Relaxed structures: Ti3RuZn2

The Zn and Ru atoms of Ti3RuZn2 were arranged in different patterns on the sites that they share. All patterns used one cell of 12 atoms with 6 of these sites, and the atoms and the lattice relaxed.

Ti3RuZn2 (I4/mmm), I4/mmm order with 67% unlike pairs, relaxed in PBEsol (Quantum ESPRESSO):
{"group": "I4/mmm", "cell": {"a": 4.363, "c": 18.449}, "sites": [["Ru", "4e", 0, 0, 0.333], ["Ti", "4d", 0, 0.5, 0.25], ["Ti", "8g", 0, 0.5, 0.0854], ["Zn", "2a", 0, 0, 0], ["Zn", "2b", 0, 0, 0.5], ["Zn", "4e", 0, 0, 0.1682]]}

Ti3RuZn2 (I4/mmm), I4/mmm order with 56% unlike pairs, relaxed in r2SCAN (VASP):
{"group": "I4/mmm", "cell": {"a": 4.406, "c": 18.519}, "sites": [["Ru", "4e", 0, 0, 0.0841], ["Ti", "4c", 0, 0.5, 0], ["Ti", "8g", 0, 0.5, 0.1649], ["Zn", "4e", 0, 0, 0.2483], ["Zn", "4e", 0, 0, 0.4174]]}

Ti3RuZn2 (I4/mmm), I4/mmm order with 56% unlike pairs, relaxed in PBEsol (Quantum ESPRESSO):
{"group": "I4/mmm", "cell": {"a": 4.373, "c": 18.341}, "sites": [["Ru", "4e", 0, 0, 0.0841], ["Ti", "4c", 0, 0.5, 0], ["Ti", "8g", 0, 0.5, 0.1648], ["Zn", "4e", 0, 0, 0.2483], ["Zn", "4e", 0, 0, 0.4174]]}
